Computed properties of Mg4TiAg (P4/mmm)

Mg4TiAg was modelled from Mg4ScAg (P4/mmm) by replacing Sc by Ti.

Method
PBEsol: plane-wave DFT (our DFT code), gave the structure
PET-MAD-S 1.6: machine-learned potential, relaxed for itself

Computing times, on virtual CPUs of a shared AMD EPYC server
Method | k-points | One run
PBEsol (our DFT code) | 11×11×3 | 19 s on 1 CPU
r2SCAN+rVV10 (VASP) | 11×11×3 | not given
TM (VASP) | 11×11×3 | not given
HSE06 (our DFT code) | 9×9×3 | 35 s on 4 CPUs
PET-MAD-S 1.6 | n/a | under 1 s on 1 CPU
PBEsol+DMFT (w2dynamics) | 12×12×4 | not given
One run is the wall time to compute the 6-atom cell from scratch, at fixed geometry with those k-points, plus any analysis of its bands, orbitals and charges, which differs between methods. DMFT's k-points and times are for primitive cells, which can have fewer atoms, and one run covers its bands and all the iterations of its loop.

In a related crystal, the resistivity from phonons at 300 K (mean over directions) still moved with denser meshes of phonons and over the Fermi surface. The plasma energy is the unscreened one, from the bands' slopes on the Fermi surface, which was sampled on a fine grid of its own, and not on the k-mesh. It is not the plasmon's energy, which is shifted by transitions between bands. Among metals that have been measured, Drude fits to optical data mostly come within 10% of such values for simple and noble metals. They are up to about 40% lower for transition metals and their compounds, and lower still for strongly correlated ones. The mean over directions is a root mean square, and can be far from the value in any one direction: here the values in the basal plane and along c differ by a factor of up to 1.9. The resistivity is only the part that phonons cause in a perfect, ordered crystal, by the Boltzmann equation with harmonic phonons and no thermal expansion. In tests, half of 74 compounds measured 1.1 to 2 times r2SCAN's value, or 1.2 to 2.1 times PBEsol's, in part from their defects. A quarter measured more, carbides often several times as much, and a few about a third less than was computed. The mean over directions is the inverse of the mean conductivity, and is near a polycrystal's value.

Structure
The crystal is tetragonal (P4/mmm). Its primitive cell in fractional coordinates:
a, b, c = 3.196, 3.196, 11.4 Å; α, β, γ = 90°, 90°, 90°
Mg 0 0 0.3538
Mg 0 0 0.6462
Mg 0.5 0.5 0.1662
Mg 0.5 0.5 0.8338
Ti 0 0 0
Ag 0.5 0.5 0.5

Properties
Property | Method and value
Formation energy (eV/atom) | PBEsol gives 0.003, PET-MAD-S 1.6 gives 0.010
Volume per atom (Å³) | PBEsol gives 19.41, PET-MAD-S 1.6 gives 19.79
Resistivity from phonons at 300 K (mean over directions), in μΩ cm | PBEsol gives 20.1
Drude plasma energy (mean over directions), in eV | PBEsol gives 4.14

It has no band gap in PBEsol, and the states at the Fermi level are mainly Ti d. It has none in HSE06 either. Dynamical mean-field theory (PBEsol+DMFT in w2dynamics; U = 3.7 eV and J = 0.57 eV on Ti d) describes the paramagnet at 600 K. Such results depend on U and J. The paramagnet is a metal whose quasiparticles are damped, so its mass enhancement is rough. It has a mass enhancement of 1.5 and unscreened d moments of up to 0.8 μB.

Stability
At 0 K, PBEsol finds no imaginary vibration in a supercell of 192 atoms.